Relaxed structures: AlN

One point defect at a time was put into AlN: Al vacancy; N interstitial; H interstitial. The perfect cell has 48 atoms. Its lattice was held, and the atoms relaxed.

A neutral Al vacancy in AlN (P63mc), 48-atom cell, spin-polarized, relaxed in r2SCAN:
{"group": "R3", "cell": {"a": 10.762, "c": 14.935}, "sites": [["Al", "3a", 0, 0, 0.1665], ["Al", "3a", 0, 0, 0.5007], ["Al", "9b", 0.0002, 0.4987, 0.8331], ["Al", "9b", 0.0003, 0.6669, 0.999], ["Al", "9b", 0.0003, 0.1655, 0.0004], ["Al", "9b", 0.0007, 0.1694, 0.667], ["Al", "9b", 0.0014, 0.5033, 0.1646], ["Al", "9b", 0.1649, 0.8298, 0.8316], ["Al", "9b", 0.1669, 0.001, 0.333], ["N", "3a", 0, 0, 0.0393], ["N", "3a", 0, 0, 0.373], ["N", "3a", 0, 0, 0.6932], ["N", "9b", 0.0001, 0.1837, 0.8757], ["N", "9b", 0.0001, 0.5003, 0.7062], ["N", "9b", 0.0006, 0.1674, 0.5389], ["N", "9b", 0.001, 0.5006, 0.0383], ["N", "9b", 0.0014, 0.668, 0.2055], ["N", "9b", 0.1662, 0.0006, 0.2058], ["N", "9b", 0.1663, 0.8318, 0.7057]]}

A neutral Al vacancy in AlN (P63mc), 48-atom cell, spin-polarized, relaxed in PBEsol:
{"group": "R3", "cell": {"a": 10.787, "c": 14.951}, "sites": [["Al", "3a", 0, 0, 0.4997], ["Al", "3a", 0, 0, 0.8343], ["Al", "9b", 0.0003, 0.1655, 0.3333], ["Al", "9b", 0.0004, 0.6669, 0.3325], ["Al", "9b", 0.0005, 0.4989, 0.1666], ["Al", "9b", 0.0008, 0.1697, 0.0005], ["Al", "9b", 0.0008, 0.5029, 0.4981], ["Al", "9b", 0.165, 0.8302, 0.1651], ["Al", "9b", 0.1669, 0.001, 0.6666], ["N", "3a", 0, 0, 0.0254], ["N", "3a", 0, 0, 0.3726], ["N", "3a", 0, 0, 0.7065], ["N", "9b", 0, 0.6652, 0.2055], ["N", "9b", 0.0001, 0.1835, 0.2088], ["N", "9b", 0.0002, 0.5003, 0.0396], ["N", "9b", 0.0005, 0.1675, 0.8722], ["N", "9b", 0.0011, 0.5007, 0.3716], ["N", "9b", 0.1661, 0.0006, 0.5392], ["N", "9b", 0.1663, 0.8317, 0.039]]}

A neutral H interstitial in AlN (P63mc), 48-atom cell, spin-polarized, relaxed in r2SCAN:
{"group": "R3", "cell": {"a": 10.762, "c": 14.935}, "sites": [["Al", "9b", 0.0001, 0.8353, 0.9991], ["Al", "9b", 0.0004, 0.1668, 0.4992], ["Al", "9b", 0.0005, 0.6654, 0.8319], ["Al", "9b", 0.0005, 0.8331, 0.6656], ["Al", "9b", 0.0008, 0.3334, 0.3326], ["Al", "9b", 0.1662, 0.4994, 0.4981], ["Al", "9b", 0.1665, 0.4996, 0.8334], ["Al", "9b", 0.1668, 0.6673, 0.9993], ["H", "3a", 0, 0, 0.9463], ["N", "9b", 0.0002, 0.8337, 0.2057], ["N", "9b", 0.0002, 0.832, 0.8704], ["N", "9b", 0.0002, 0.6679, 0.0382], ["N", "9b", 0.0006, 0.3335, 0.539], ["N", "9b", 0.0007, 0.1668, 0.372], ["N", "9b", 0.1641, 0.4973, 0.707], ["N", "9b", 0.1667, 0.0006, 0.7047], ["N", "9b", 0.1669, 0.6671, 0.2051]]}
